Crystal record: Hf3TiRh4P4 (P-43m)

Hf3TiRh4P4 was built from TiRhAs (F-43m) by replacing 75% of the Ti by Hf in an ordered pattern, then replacing As by P.

The geometry is from HSE06 (our DFT code, 420 eV cutoff) under symmetry constraints. Values from r2SCAN (our DFT code), the machine-learned potential PET-OMat-S and rSCAN (VASP) follow a separate relaxation.

Computing times, on virtual CPUs of a shared AMD EPYC server
Method | k-points | One run
HSE06 (our DFT code) | 4×4×4 | 88 s on 2 CPUs
r2SCAN (our DFT code) | 4×4×4 | 32 s on 1 CPU
rSCAN (VASP) | 4×4×4 | not given
DD-r2SCANH (VASP) | 2×2×2 | not given
PET-OMat-S | n/a | under 1 s on 1 CPU
PBEsol+DMFT (w2dynamics) | 6×6×6 | not given
One run is the wall time to compute the 12-atom cell from scratch, at fixed geometry with those k-points, plus any analysis of its bands, orbitals and charges, which differs between methods. One run of DD-r2SCANH (VASP) leaves out the run for its permittivity. DMFT's k-points and times are for primitive cells, which can have fewer atoms, and one run covers its bands and all the iterations of its loop.

The formation energy's elemental references include orthorhombic P.

The crystal is cubic (P-43m). Its primitive cell in fractional coordinates:
a, b, c = 5.865, 5.865, 5.865 Å; α, β, γ = 90°, 90°, 90°
Hf 0 0 0
Hf 0.5 0 0.5
Hf 0.5 0.5 0
Ti 0 0.5 0.5
P 0.5 0.5 0.5
P 0.5 0 0
P 0 0.5 0
P 0 0 0.5
Rh 0.2432 0.7432 0.7432
Rh 0.2432 0.2568 0.2568
Rh 0.7568 0.7432 0.2568
Rh 0.7568 0.2568 0.7432

Property | Method and value
Band gap (eV) | HSE06 gives 1.73, r2SCAN gives 1.36, rSCAN gives 1.32
Formation energy (eV/atom) | HSE06 gives −1.229, r2SCAN gives −1.105, PET-OMat-S gives −0.973, rSCAN gives −1.109
Volume per atom (Å³) | HSE06 gives 16.81, r2SCAN gives 16.95, PET-OMat-S gives 17.16, rSCAN gives 16.88
Bulk modulus (GPa) | PET-OMat-S gives 161
Harmonic-mean electron mass (m_e) | r2SCAN gives 0.562
Harmonic-mean hole mass (m_e) | r2SCAN gives 0.36
Shear modulus (GPa) | PET-OMat-S gives 56
Debye temperature from elasticity (K) | PET-OMat-S gives 322
Highest TO phonon at Γ (cm⁻¹) | HSE06 gives 324, r2SCAN gives 316, PET-OMat-S gives 315

Dynamical mean-field theory (PBEsol+DMFT in w2dynamics; U = 4.5 eV and J = 0.67 eV on Rh d; U = 3.7 eV and J = 0.57 eV on Ti d; a static U of 2 eV on P p) describes the paramagnet at 600 K. Such results depend on U and J, and a gap is typically 0.6 eV off. The paramagnet is an insulator, whose states are 39% Ti and Rh d just below the gap and 58% just above. It has a gap of about 1.1 eV and no large unscreened d moment.

At 0 K, HSE06 finds no imaginary vibration at the zone centre.